Relaxed structures: YScInAl

One point defect at a time was put into YScInAl: Sc vacancy; Y vacancy; Al-on-Y antisite. The perfect cell has 32 atoms. Its lattice was held, and the atoms relaxed.

YScInAl (F-43m), relaxed in PBEsol:
{"group": "F-43m", "cell": {"a": 7.082}, "sites": [["Al", "4c", 0.25, 0.25, 0.25], ["In", "4d", 0.25, 0.25, 0.75], ["Sc", "4b", 0, 0, 0.5], ["Y", "4a", 0, 0, 0]]}

A neutral Sc vacancy in YScInAl (F-43m), 32-atom cell, relaxed in r2SCAN:
{"group": "F-43m", "cell": {"a": 14.312}, "sites": [["Al", "16e", 0.1248, 0.1248, 0.3752], ["Al", "16e", 0.1254, 0.1254, 0.8746], ["In", "16e", 0.125, 0.125, 0.125], ["In", "16e", 0.1279, 0.1279, 0.6279], ["Sc", "4c", 0.25, 0.25, 0.25], ["Sc", "24f", 0, 0, 0.2505], ["Y", "4a", 0, 0, 0], ["Y", "4b", 0, 0, 0.5], ["Y", "24g", 0.0026, 0.25, 0.75]]}

A neutral Sc vacancy in YScInAl (F-43m), 32-atom cell, relaxed in PBEsol:
{"group": "F-43m", "cell": {"a": 14.165}, "sites": [["Al", "16e", 0.1247, 0.1247, 0.3753], ["Al", "16e", 0.1264, 0.1264, 0.8736], ["In", "16e", 0.1248, 0.1248, 0.1248], ["In", "16e", 0.1291, 0.1291, 0.6291], ["Sc", "4c", 0.25, 0.25, 0.25], ["Sc", "24f", 0, 0, 0.2507], ["Y", "4a", 0, 0, 0], ["Y", "4b", 0, 0, 0.5], ["Y", "24g", 0.0013, 0.25, 0.75]]}

A neutral Y vacancy in YScInAl (F-43m), 32-atom cell, relaxed in r2SCAN:
{"group": "F-43m", "cell": {"a": 14.312}, "sites": [["Al", "16e", 0.1155, 0.1155, 0.8845], ["Al", "16e", 0.1252, 0.1252, 0.3748], ["In", "16e", 0.1048, 0.1048, 0.1048], ["In", "16e", 0.1273, 0.1273, 0.6273], ["Sc", "4c", 0.25, 0.25, 0.25], ["Sc", "4d", 0.25, 0.25, 0.75], ["Sc", "24f", 0, 0, 0.2551], ["Y", "4b", 0, 0, 0.5], ["Y", "24g", 0.0064, 0.25, 0.25]]}

A neutral Y vacancy in YScInAl (F-43m), 32-atom cell, relaxed in PBEsol:
{"group": "F-43m", "cell": {"a": 14.165}, "sites": [["Al", "16e", 0.1159, 0.1159, 0.8841], ["Al", "16e", 0.1251, 0.1251, 0.3749], ["In", "16e", 0.1049, 0.1049, 0.1049], ["In", "16e", 0.1273, 0.1273, 0.6273], ["Sc", "4c", 0.25, 0.25, 0.25], ["Sc", "4d", 0.25, 0.25, 0.75], ["Sc", "24f", 0, 0, 0.2552], ["Y", "4b", 0, 0, 0.5], ["Y", "24g", 0.0065, 0.25, 0.25]]}

A neutral Al-on-Y antisite in YScInAl (F-43m), 32-atom cell, relaxed in r2SCAN:
{"group": "F-43m", "cell": {"a": 14.312}, "sites": [["Al", "4a", 0, 0, 0], ["Al", "16e", 0.1169, 0.1169, 0.8831], ["Al", "16e", 0.1252, 0.1252, 0.3748], ["In", "16e", 0.1176, 0.1176, 0.1176], ["In", "16e", 0.1252, 0.1252, 0.6252], ["Sc", "4c", 0.25, 0.25, 0.25], ["Sc", "4d", 0.25, 0.25, 0.75], ["Sc", "24f", 0, 0, 0.2476], ["Y", "4b", 0, 0, 0.5], ["Y", "24g", 0.0005, 0.25, 0.25]]}

A neutral Al-on-Y antisite in YScInAl (F-43m), 32-atom cell, relaxed in PBEsol:
{"group": "F-43m", "cell": {"a": 14.165}, "sites": [["Al", "4a", 0, 0, 0], ["Al", "16e", 0.1183, 0.1183, 0.8817], ["Al", "16e", 0.1251, 0.1251, 0.3749], ["In", "16e", 0.1183, 0.1183, 0.1183], ["In", "16e", 0.1251, 0.1251, 0.6251], ["Sc", "4c", 0.25, 0.25, 0.25], ["Sc", "4d", 0.25, 0.25, 0.75], ["Sc", "24f", 0, 0, 0.2472], ["Y", "4b", 0, 0, 0.5], ["Y", "24g", 0.0006, 0.25, 0.25]]}
